Relaxed structures: W3Mo

The amount of Cr in W3Mo was varied, by putting it in place of one Mo atom in cells of 36 and 16 atoms. In each cell the atoms and the lattice relaxed.

Cr substituting for Mo in W3Mo (Cmmm), 11.1% Cr, relaxed in PBE:
{"group": "Cmmm", "cell": {"a": 9.518, "b": 13.44, "c": 8.979}, "sites": [["Cr", "2d", 0, 0, 0.5], ["Mo", "4h", 0.1679, 0.5, 0.5], ["Mo", "4j", 0, 0.333, 0.5], ["Mo", "8q", 0.1654, 0.1653, 0.5], ["W", "2a", 0, 0, 0], ["W", "4g", 0.167, 0.5, 0], ["W", "4i", 0, 0.3331, 0], ["W", "4l", 0, 0.5, 0.2508], ["W", "8n", 0, 0.1659, 0.2519], ["W", "8o", 0.1653, 0, 0.2529], ["W", "8p", 0.1666, 0.1664, 0], ["W", "16r", 0.1669, 0.3334, 0.2511]]}

Cr substituting for Mo in W3Mo (Cmmm), 25% Cr, relaxed in PBE:
{"group": "Fmmm", "cell": {"a": 6.326, "b": 8.947, "c": 17.898}, "sites": [["Cr", "4a", 0, 0, 0], ["Mo", "4b", 0, 0, 0.5], ["Mo", "8e", 0.25, 0.25, 0], ["W", "8f", 0.25, 0.25, 0.25], ["W", "8i", 0, 0, 0.2502], ["W", "16m", 0, 0.2493, 0.1237], ["W", "16n", 0.248, 0, 0.1232]]}
